Relaxed structures: LiGaO2

In LiGaO2, one O atom in 14 was replaced by N or F. All runs used one cell of 28 atoms, in which the atoms and the lattice relaxed.

LiGaO2 (R-3m), relaxed in r2SCAN (VASP):
{"group": "R-3m", "cell": {"a": 2.913, "c": 14.394}, "sites": [["Ga", "3b", 0, 0, 0.5], ["Li", "3a", 0, 0, 0], ["O", "6c", 0, 0, 0.2419]]}

N substituting for O in LiGaO2 (R-3m), 1 in 14, spin-polarized, relaxed in r2SCAN (VASP):
{"group": "R3", "cell": {"a": 7.76, "c": 14.319}, "sites": [["Ga", "3a", 0, 0, 0.4991], ["Ga", "9b", 0.0489, 0.8066, 0.1689], ["Ga", "9b", 0.1428, 0.4295, 0.4998], ["Li", "3a", 0, 0, 0.0008], ["Li", "9b", 0.0467, 0.8093, 0.6665], ["Li", "9b", 0.1328, 0.4138, 0.0003], ["N", "3a", 0, 0, 0.2377], ["O", "3a", 0, 0, 0.7576], ["O", "9b", 0.0445, 0.8106, 0.9087], ["O", "9b", 0.0467, 0.8088, 0.4243], ["O", "9b", 0.1423, 0.4275, 0.758], ["O", "9b", 0.1426, 0.4328, 0.2419]]}

N substituting for O in LiGaO2 (R-3m), 1 in 14, spin-polarized, relaxed in PBEsol (VASP):
{"group": "R3", "cell": {"a": 7.769, "c": 14.352}, "sites": [["Ga", "3a", 0, 0, 0.4992], ["Ga", "9b", 0.0487, 0.8074, 0.1691], ["Ga", "9b", 0.1429, 0.4294, 0.4999], ["Li", "3a", 0, 0, 0.0009], ["Li", "9b", 0.0462, 0.8099, 0.6667], ["Li", "9b", 0.1352, 0.4163, 0.0002], ["N", "3a", 0, 0, 0.2371], ["O", "3a", 0, 0, 0.7574], ["O", "9b", 0.0445, 0.8107, 0.9088], ["O", "9b", 0.046, 0.8083, 0.4243], ["O", "9b", 0.1414, 0.4266, 0.7575], ["O", "9b", 0.1425, 0.4329, 0.2421]]}

F substituting for O in LiGaO2 (R-3m), 1 in 14, relaxed in r2SCAN (VASP):
{"group": "R3", "cell": {"a": 7.805, "c": 14.55}, "sites": [["F", "3a", 0, 0, 0.7375], ["Ga", "3a", 0, 0, 0.5009], ["Ga", "9b", 0.0444, 0.2362, 0.1656], ["Ga", "9b", 0.1328, 0.716, 0.5056], ["Li", "3a", 0, 0, 0.999], ["Li", "9b", 0.0448, 0.2431, 0.6668], ["Li", "9b", 0.139, 0.7035, 0.0018], ["O", "3a", 0, 0, 0.2409], ["O", "9b", 0.0468, 0.2347, 0.9065], ["O", "9b", 0.0493, 0.2392, 0.4261], ["O", "9b", 0.141, 0.7142, 0.7586], ["O", "9b", 0.1484, 0.7209, 0.2429]]}

F substituting for O in LiGaO2 (R-3m), 1 in 14, relaxed in PBEsol (VASP):
{"group": "R3", "cell": {"a": 7.816, "c": 14.586}, "sites": [["F", "3a", 0, 0, 0.7393], ["Ga", "3a", 0, 0, 0.501], ["Ga", "9b", 0.0443, 0.2362, 0.1656], ["Ga", "9b", 0.1324, 0.7162, 0.5055], ["Li", "3a", 0, 0, 0.9989], ["Li", "9b", 0.0449, 0.2436, 0.6667], ["Li", "9b", 0.1401, 0.7047, 0.002], ["O", "3a", 0, 0, 0.241], ["O", "9b", 0.0465, 0.2337, 0.906], ["O", "9b", 0.0495, 0.2394, 0.4259], ["O", "9b", 0.1407, 0.7142, 0.7584], ["O", "9b", 0.1484, 0.7209, 0.2433]]}
